Relaxed structures: AgSn4

In AgSn4, a fraction x of the Ag atoms was replaced by Cu. Every composition used one cell of 10 atoms with 2 of these sites, and the atoms and the lattice relaxed.

AgSn4 (Ccce), relaxed in SOGGA (VASP) (doubtful: it relaxed to a cell whose proportions differ from the given one's by over 8%):
{"group": "Ccce", "origin": 2, "cell": {"a": 6.533, "b": 11.437, "c": 6.551}, "sites": [["Ag", "4b", 0, 0.25, 0.75], ["Sn", "16i", 0.1595, 0.1201, 0.0835]]}

AgSn4 (Ccce), relaxed in HSE06 (our DFT code):
{"group": "Ccce", "origin": 2, "cell": {"a": 6.507, "b": 12.086, "c": 6.52}, "sites": [["Ag", "4b", 0, 0.25, 0.75], ["Sn", "16i", 0.1662, 0.1163, 0.0792]]}

CuAgSn8 (C222), relaxed in r2SCAN (our DFT code):
{"group": "C222", "cell": {"a": 6.409, "b": 12.092, "c": 6.423}, "sites": [["Ag", "2d", 0, 0, 0.5], ["Cu", "2b", 0, 0.5, 0], ["Sn", "8l", 0.1682, 0.369, 0.3157], ["Sn", "8l", 0.1842, 0.1295, 0.8332]]}

CuAgSn8 (C222), relaxed in SOGGA (VASP):
{"group": "C222", "cell": {"a": 6.439, "b": 11.442, "c": 6.43}, "sites": [["Ag", "2c", 0, 0.5, 0.5], ["Cu", "2a", 0, 0, 0], ["Sn", "8l", 0.1557, 0.1292, 0.6783], ["Sn", "8l", 0.172, 0.3735, 0.1615]]}

CuAgSn8 (C222), relaxed in HSE06 (our DFT code):
{"group": "C222", "cell": {"a": 6.437, "b": 11.986, "c": 6.442}, "sites": [["Ag", "2d", 0, 0, 0.5], ["Cu", "2b", 0, 0.5, 0], ["Sn", "8l", 0.1643, 0.369, 0.3177], ["Sn", "8l", 0.1789, 0.1294, 0.8341]]}

CuSn4 (Ccce), relaxed in SOGGA (VASP):
{"group": "Ccce", "origin": 2, "cell": {"a": 6.259, "b": 11.707, "c": 6.251}, "sites": [["Cu", "4b", 0, 0.25, 0.75], ["Sn", "16i", 0.1734, 0.1226, 0.0733]]}

CuSn4 (Ccce), relaxed in r2SCAN-L (VASP):
{"group": "Ccce", "origin": 2, "cell": {"a": 6.364, "b": 12.047, "c": 6.361}, "sites": [["Cu", "4b", 0, 0.25, 0.75], ["Sn", "16i", 0.1797, 0.1223, 0.0711]]}

CuSn4 (Ccce), relaxed in HSE06 (our DFT code):
{"group": "Ccce", "origin": 2, "cell": {"a": 6.346, "b": 11.944, "c": 6.331}, "sites": [["Cu", "4b", 0, 0.25, 0.75], ["Sn", "16i", 0.1767, 0.122, 0.0719]]}
